Relaxed structures: BaSr2Ca3

In BaSr2Ca3, a fraction x of the Sr atoms was replaced by La. Every composition used one cell of 12 atoms with 4 of these sites, and the atoms and the lattice relaxed.

BaSr2Ca3 (P4/mmm), relaxed in HSE12s (our DFT code):
{"group": "P4/mmm", "cell": {"a": 4.81, "c": 13.671}, "sites": [["Ba", "1a", 0, 0, 0], ["Ca", "1d", 0.5, 0.5, 0.5], ["Ca", "2h", 0.5, 0.5, 0.1787], ["Sr", "2g", 0, 0, 0.3386]]}

BaSr2Ca3 (P4/mmm), relaxed in optB88-vdW (SIESTA):
{"group": "P4/mmm", "cell": {"a": 4.496, "c": 13.437}, "sites": [["Ba", "1a", 0, 0, 0], ["Ca", "1d", 0.5, 0.5, 0.5], ["Ca", "2h", 0.5, 0.5, 0.1713], ["Sr", "2g", 0, 0, 0.3351]]}

Ba2Sr3LaCa6 (I4mm), relaxed in PBEsol (our DFT code):
{"group": "I4mm", "cell": {"a": 6.242, "c": 27.909}, "sites": [["Ba", "2a", 0, 0, 0.0061], ["Ba", "2a", 0, 0, 0.5041], ["Ca", "4b", 0, 0.5, 0.0938], ["Ca", "4b", 0, 0.5, 0.2436], ["Ca", "4b", 0, 0.5, 0.4126], ["La", "2a", 0, 0, 0.1679], ["Sr", "2a", 0, 0, 0.3259], ["Sr", "2a", 0, 0, 0.6681], ["Sr", "2a", 0, 0, 0.8279]]}

Ba2Sr3LaCa6 (I4mm), relaxed in HSE12s (our DFT code):
{"group": "I4mm", "cell": {"a": 6.525, "c": 28.519}, "sites": [["Ba", "2a", 0, 0, 0.0053], ["Ba", "2a", 0, 0, 0.5034], ["Ca", "4b", 0, 0.5, 0.0946], ["Ca", "4b", 0, 0.5, 0.2443], ["Ca", "4b", 0, 0.5, 0.4112], ["La", "2a", 0, 0, 0.169], ["Sr", "2a", 0, 0, 0.3254], ["Sr", "2a", 0, 0, 0.669], ["Sr", "2a", 0, 0, 0.8278]]}

Ba2Sr3LaCa6 (I4mm), relaxed in optB88-vdW (SIESTA):
{"group": "I4mm", "cell": {"a": 6.275, "c": 26.665}, "sites": [["Ba", "2a", 0, 0, 0.0042], ["Ba", "2a", 0, 0, 0.5029], ["Ca", "4b", 0, 0.5, 0.0905], ["Ca", "4b", 0, 0.5, 0.2449], ["Ca", "4b", 0, 0.5, 0.4146], ["La", "2a", 0, 0, 0.1672], ["Sr", "2a", 0, 0, 0.3281], ["Sr", "2a", 0, 0, 0.6675], ["Sr", "2a", 0, 0, 0.8301]]}

BaSrLaCa3 (I4/mmm), relaxed in PBEsol (our DFT code):
{"group": "I4/mmm", "cell": {"a": 6.224, "c": 27.144}, "sites": [["Ba", "2a", 0, 0, 0], ["Ba", "2b", 0, 0, 0.5], ["Ca", "4d", 0, 0.5, 0.25], ["Ca", "8g", 0, 0.5, 0.0931], ["La", "4e", 0, 0, 0.172], ["Sr", "4e", 0, 0, 0.3269]]}

BaSrLaCa3 (I4/mmm), relaxed in r2SCAN+SOC (our DFT code):
{"group": "I4/mmm", "cell": {"a": 6.338, "c": 28.349}, "sites": [["Ba", "2a", 0, 0, 0], ["Ba", "2b", 0, 0, 0.5], ["Ca", "4d", 0, 0.5, 0.25], ["Ca", "8g", 0, 0.5, 0.0952], ["La", "4e", 0, 0, 0.174], ["Sr", "4e", 0, 0, 0.3256]]}

BaSrLaCa3 (I4/mmm), relaxed in HSE12s (our DFT code):
{"group": "I4/mmm", "cell": {"a": 6.398, "c": 28.598}, "sites": [["Ba", "2a", 0, 0, 0], ["Ba", "2b", 0, 0, 0.5], ["Ca", "4d", 0, 0.5, 0.25], ["Ca", "8g", 0, 0.5, 0.0949], ["La", "4e", 0, 0, 0.1743], ["Sr", "4e", 0, 0, 0.3252]]}

BaSrLaCa3 (I4/mmm), relaxed in HSE06 (our DFT code):
{"group": "I4/mmm", "cell": {"a": 6.357, "c": 28.713}, "sites": [["Ba", "2a", 0, 0, 0], ["Ba", "2b", 0, 0, 0.5], ["Ca", "4d", 0, 0.5, 0.25], ["Ca", "8g", 0, 0.5, 0.0955], ["La", "4e", 0, 0, 0.1752], ["Sr", "4e", 0, 0, 0.3246]]}

BaSrLaCa3 (I4/mmm), relaxed in optB88-vdW (SIESTA):
{"group": "I4/mmm", "cell": {"a": 6.225, "c": 26.281}, "sites": [["Ba", "2a", 0, 0, 0], ["Ba", "2b", 0, 0, 0.5], ["Ca", "4d", 0, 0.5, 0.25], ["Ca", "8g", 0, 0.5, 0.0896], ["La", "4e", 0, 0, 0.1688], ["Sr", "4e", 0, 0, 0.3291]]}

Ba2SrLa3Ca6 (I4mm), relaxed in PBEsol (our DFT code):
{"group": "I4mm", "cell": {"a": 6.086, "c": 27.532}, "sites": [["Ba", "2a", 0, 0, 0.0032], ["Ba", "2a", 0, 0, 0.5024], ["Ca", "4b", 0, 0.5, 0.0964], ["Ca", "4b", 0, 0.5, 0.2472], ["Ca", "4b", 0, 0.5, 0.4064], ["La", "2a", 0, 0, 0.1743], ["La", "2a", 0, 0, 0.3225], ["La", "2a", 0, 0, 0.6728], ["Sr", "2a", 0, 0, 0.8248]]}

Ba2SrLa3Ca6 (I4mm), relaxed in HSE12s (our DFT code):
{"group": "I4mm", "cell": {"a": 6.235, "c": 29.27}, "sites": [["Ba", "2a", 0, 0, 0.0036], ["Ba", "2a", 0, 0, 0.5032], ["Ca", "4b", 0, 0.5, 0.0985], ["Ca", "4b", 0, 0.5, 0.2459], ["Ca", "4b", 0, 0.5, 0.4055], ["La", "2a", 0, 0, 0.176], ["La", "2a", 0, 0, 0.32], ["La", "2a", 0, 0, 0.6748], ["Sr", "2a", 0, 0, 0.8227]]}

Ba2SrLa3Ca6 (I4mm), relaxed in optB88-vdW (SIESTA) (doubtful: it relaxed to a cell whose proportions differ from the given one's by over 8%):
{"group": "I4mm", "cell": {"a": 6.143, "c": 26.275}, "sites": [["Ba", "2a", 0, 0, 0.0026], ["Ba", "2a", 0, 0, 0.5015], ["Ca", "4b", 0, 0.5, 0.092], ["Ca", "4b", 0, 0.5, 0.2476], ["Ca", "4b", 0, 0.5, 0.4105], ["La", "2a", 0, 0, 0.171], ["La", "2a", 0, 0, 0.3275], ["La", "2a", 0, 0, 0.6692], ["Sr", "2a", 0, 0, 0.8281]]}

BaLa2Ca3 (P4/mmm), relaxed in r2SCAN (our DFT code):
{"group": "P4/mmm", "cell": {"a": 4.329, "c": 14.253}, "sites": [["Ba", "1a", 0, 0, 0], ["Ca", "1d", 0.5, 0.5, 0.5], ["Ca", "2h", 0.5, 0.5, 0.1969], ["La", "2g", 0, 0, 0.3546]]}

BaLa2Ca3 (P4/mmm), relaxed in PBEsol (our DFT code):
{"group": "P4/mmm", "cell": {"a": 4.229, "c": 13.855}, "sites": [["Ba", "1a", 0, 0, 0], ["Ca", "1d", 0.5, 0.5, 0.5], ["Ca", "2h", 0.5, 0.5, 0.1941], ["La", "2g", 0, 0, 0.3534]]}

BaLa2Ca3 (P4/mmm), relaxed in r2SCAN+SOC (our DFT code):
{"group": "P4/mmm", "cell": {"a": 4.33, "c": 14.246}, "sites": [["Ba", "1a", 0, 0, 0], ["Ca", "1d", 0.5, 0.5, 0.5], ["Ca", "2h", 0.5, 0.5, 0.1969], ["La", "2g", 0, 0, 0.3545]]}

BaLa2Ca3 (P4/mmm), relaxed in HSE12s (our DFT code):
{"group": "P4/mmm", "cell": {"a": 4.362, "c": 14.453}, "sites": [["Ba", "1a", 0, 0, 0], ["Ca", "1d", 0.5, 0.5, 0.5], ["Ca", "2h", 0.5, 0.5, 0.1962], ["La", "2g", 0, 0, 0.3551]]}

BaLa2Ca3 (P4/mmm), relaxed in HSE06 (our DFT code):
{"group": "P4/mmm", "cell": {"a": 4.341, "c": 14.457}, "sites": [["Ba", "1a", 0, 0, 0], ["Ca", "1d", 0.5, 0.5, 0.5], ["Ca", "2h", 0.5, 0.5, 0.1972], ["La", "2g", 0, 0, 0.3563]]}

BaLa2Ca3 (P4/mmm), relaxed in optB88-vdW (SIESTA):
{"group": "P4/mmm", "cell": {"a": 4.293, "c": 13.139}, "sites": [["Ba", "1a", 0, 0, 0], ["Ca", "1d", 0.5, 0.5, 0.5], ["Ca", "2h", 0.5, 0.5, 0.1842], ["La", "2g", 0, 0, 0.3439]]}
